Relaxed structures: W3MoN4

Biaxial strain was applied to W3MoN4 in the (100) plane. Positive strain is tensile. Indices refer to the conventional cell of the ordered crystal (Pmm2). On the hexagonal axes of the simpler crystal in which Mo and W aren't told apart, (100) is of the type {11-20}. The atoms and the rest of the lattice relaxed, so that the only stress is the imposed one.

W3MoN4 (Pmm2), relaxed in PBE (VASP):
{"group": "Pmm2", "cell": {"a": 2.872, "b": 5.793, "c": 4.975}, "sites": [["Mo", "1a", 0, 0, 0.9927], ["N", "2g", 0, 0.2514, 0.3353], ["N", "2h", 0.5, 0.2586, 0.8316], ["W", "1b", 0, 0.5, 0.9977], ["W", "1c", 0.5, 0, 0.5062], ["W", "1d", 0.5, 0.5, 0.5029]]}

W3MoN4 (Pmm2), -0.8% biaxial strain in the (100) plane, relaxed in PBE (VASP):
{"group": "Pmm2", "cell": {"a": 2.888, "b": 5.747, "c": 4.935}, "sites": [["Mo", "1a", 0, 0, 0.9946], ["N", "2g", 0, 0.251, 0.3355], ["N", "2h", 0.5, 0.2575, 0.8319], ["W", "1b", 0, 0.5, 0.9974], ["W", "1c", 0.5, 0, 0.5046], ["W", "1d", 0.5, 0.5, 0.502]]}

W3MoN4 (Pmm2), +0.8% biaxial strain in the (100) plane, relaxed in PBE (VASP):
{"group": "Pmm2", "cell": {"a": 2.857, "b": 5.839, "c": 5.015}, "sites": [["Mo", "1a", 0, 0, 0.988], ["N", "2g", 0, 0.2521, 0.3354], ["N", "2h", 0.5, 0.2604, 0.8317], ["W", "1b", 0, 0.5, 0.9986], ["W", "1c", 0.5, 0, 0.5081], ["W", "1d", 0.5, 0.5, 0.5044]]}

W3MoN4 (Pmm2), +1.6% biaxial strain in the (100) plane, relaxed in PBE (VASP):
{"group": "Pmm2", "cell": {"a": 2.844, "b": 5.886, "c": 5.054}, "sites": [["Mo", "1a", 0, 0, 0.9779], ["N", "2g", 0, 0.2544, 0.3362], ["N", "2h", 0.5, 0.2634, 0.8326], ["W", "1b", 0, 0.5, 0.0011], ["W", "1c", 0.5, 0, 0.5098], ["W", "1d", 0.5, 0.5, 0.5069]]}

W3MoN4 (Pmm2), +1.6% biaxial strain in the (100) plane, other dimensions held, relaxed in PBE (VASP):
{"group": "Pmm2", "cell": {"a": 2.872, "b": 5.886, "c": 5.054}, "sites": [["Mo", "1a", 0, 0, 0.9433], ["N", "2g", 0, 0.2625, 0.3444], ["N", "2h", 0.5, 0.2697, 0.8374], ["W", "1b", 0, 0.5, 0.0103], ["W", "1c", 0.5, 0, 0.5032], ["W", "1d", 0.5, 0.5, 0.5128]]}
